Relaxed structures: Sr2HfNiO6

Biaxial strain was applied to Sr2HfNiO6 in the (110) plane. Positive strain is tensile. The atoms and the rest of the lattice relaxed, so that the only stress is the imposed one.

Sr2HfNiO6 (P4/mmm), spin-polarized, relaxed in PBEsol (VASP):
{"group": "P4/mmm", "cell": {"a": 4.009, "c": 7.695}, "sites": [["Hf", "1d", 0.5, 0.5, 0.5], ["Ni", "1c", 0.5, 0.5, 0], ["O", "2e", 0, 0.5, 0.5], ["O", "2f", 0, 0.5, 0], ["O", "2h", 0.5, 0.5, 0.2343], ["Sr", "2g", 0, 0, 0.2269]]}

Sr2HfNiO6 (P4/mmm), -0.75% biaxial strain in the (110) plane, spin-polarized, relaxed in r2SCAN (VASP):
{"group": "Cmmm", "cell": {"a": 5.635, "b": 5.709, "c": 7.705}, "sites": [["Hf", "2d", 0, 0, 0.5], ["Ni", "2a", 0, 0, 0], ["O", "4e", 0.25, 0.25, 0], ["O", "4f", 0.25, 0.25, 0.5], ["O", "4k", 0, 0, 0.2353], ["Sr", "4l", 0, 0.5, 0.2297]]}

Sr2HfNiO6 (P4/mmm), -0.75% biaxial strain in the (110) plane, spin-polarized, relaxed in PBEsol (VASP):
{"group": "Cmmm", "cell": {"a": 5.626, "b": 5.702, "c": 7.637}, "sites": [["Hf", "2d", 0, 0, 0.5], ["Ni", "2a", 0, 0, 0], ["O", "4e", 0.25, 0.25, 0], ["O", "4f", 0.25, 0.25, 0.5], ["O", "4k", 0, 0, 0.2342], ["Sr", "4l", 0, 0.5, 0.2276]]}

Sr2HfNiO6 (P4/mmm), -1.5% biaxial strain in the (110) plane, spin-polarized, relaxed in r2SCAN (VASP):
{"group": "Cmmm", "cell": {"a": 5.592, "b": 5.74, "c": 7.647}, "sites": [["Hf", "2d", 0, 0, 0.5], ["Ni", "2a", 0, 0, 0], ["O", "4e", 0.25, 0.25, 0], ["O", "4f", 0.25, 0.25, 0.5], ["O", "4k", 0, 0, 0.2352], ["Sr", "4l", 0, 0.5, 0.2304]]}

Sr2HfNiO6 (P4/mmm), -1.5% biaxial strain in the (110) plane, spin-polarized, relaxed in PBEsol (VASP):
{"group": "Cmmm", "cell": {"a": 5.584, "b": 5.735, "c": 7.58}, "sites": [["Hf", "2d", 0, 0, 0.5], ["Ni", "2a", 0, 0, 0], ["O", "4e", 0.25, 0.25, 0], ["O", "4f", 0.25, 0.25, 0.5], ["O", "4k", 0, 0, 0.2341], ["Sr", "4l", 0, 0.5, 0.2283]]}

Sr2HfNiO6 (P4/mmm), -2.25% biaxial strain in the (110) plane, spin-polarized, relaxed in r2SCAN (VASP):
{"group": "Cmmm", "cell": {"a": 5.55, "b": 5.771, "c": 7.589}, "sites": [["Hf", "2d", 0, 0, 0.5], ["Ni", "2a", 0, 0, 0], ["O", "4e", 0.25, 0.25, 0], ["O", "4f", 0.25, 0.25, 0.5], ["O", "4k", 0, 0, 0.2351], ["Sr", "4l", 0, 0.5, 0.2311]]}

Sr2HfNiO6 (P4/mmm), -2.25% biaxial strain in the (110) plane, spin-polarized, relaxed in PBEsol (VASP):
{"group": "Cmmm", "cell": {"a": 5.541, "b": 5.769, "c": 7.522}, "sites": [["Hf", "2d", 0, 0, 0.5], ["Ni", "2a", 0, 0, 0], ["O", "4e", 0.25, 0.25, 0], ["O", "4f", 0.25, 0.25, 0.5], ["O", "4k", 0, 0, 0.2341], ["Sr", "4l", 0, 0.5, 0.229]]}

Sr2HfNiO6 (P4/mmm), -2.25% biaxial strain in the (110) plane, other dimensions held, spin-polarized, relaxed in r2SCAN (VASP):
{"group": "Cmmm", "cell": {"a": 5.55, "b": 5.677, "c": 7.589}, "sites": [["Hf", "2d", 0, 0, 0.5], ["Ni", "2a", 0, 0, 0], ["O", "4e", 0.25, 0.25, 0], ["O", "4f", 0.25, 0.25, 0.5], ["O", "4k", 0, 0, 0.235], ["Sr", "4l", 0, 0.5, 0.2313]]}

Sr2HfNiO6 (P4/mmm), -2.25% biaxial strain in the (110) plane, other dimensions held, spin-polarized, relaxed in PBEsol (VASP):
{"group": "Cmmm", "cell": {"a": 5.541, "b": 5.669, "c": 7.522}, "sites": [["Hf", "2d", 0, 0, 0.5], ["Ni", "2a", 0, 0, 0], ["O", "4e", 0.25, 0.25, 0], ["O", "4f", 0.25, 0.25, 0.5], ["O", "4k", 0, 0, 0.2341], ["Sr", "4l", 0, 0.5, 0.2293]]}
